Relaxed structures: WMoSi4

Films of WMoSi4 were cut with (010) or (100) faces. Each has the bulk's composition, and bare surfaces. Indices refer to the conventional cell of the ordered crystal (Cmmm). On the tetragonal axes of the simpler crystal in which Mo and W aren't told apart, (010) is of the type {001} and (100) is of the type {110}. The in-plane lattice was held at the bulk's, and all atoms relaxed.

The (010) surface of WMoSi4 (Cmmm), 11.7 Å film, relaxed in r2SCAN (VASP):
18
Lattice="4.5391 0 0 0 4.5366 0 0 0 23.4064" pbc="T T F"
Si 0 0 6.602
Si 2.27 2.268 6.611
Mo 2.27 0 7.831
W 0 2.268 7.817
Si 0 0 9.099
Si 2.27 2.268 9.103
Si 2.27 0 10.4
Si 0 2.268 10.401
W 0 0 11.703
Mo 2.27 2.268 11.703
Si 2.27 0 13.006
Si 0 2.268 13.006
Si 0 0 14.307
Si 2.27 2.268 14.303
Mo 2.27 0 15.575
W 0 2.268 15.589
Si 0 0 16.804
Si 2.27 2.268 16.795

The (100) surface of WMoSi4 (Cmmm), 9.0 Å film, relaxed in r2SCAN (VASP):
24
Lattice="4.5391 0 0 0 7.8124 0 0 0 19.7827" pbc="T T F"
Si 0 1.264 6.478
Si 2.27 2.65 6.477
Si 2.27 5.163 6.477
Si 0 6.548 6.478
Mo 2.27 0 6.587
W 0 3.906 6.595
Si 2.27 1.293 8.737
Si 0 2.615 8.742
Si 0 5.197 8.742
Si 2.27 6.519 8.737
W 0 0 8.769
Mo 2.27 3.906 8.778
Mo 2.27 0 11.005
Si 0 1.291 11.041
Si 2.27 2.613 11.046
W 0 3.906 11.013
Si 2.27 5.199 11.046
Si 0 6.521 11.041
W 0 0 13.188
Mo 2.27 3.906 13.196
Si 2.27 1.257 13.306
Si 0 2.642 13.305
Si 0 5.171 13.305
Si 2.27 6.556 13.306
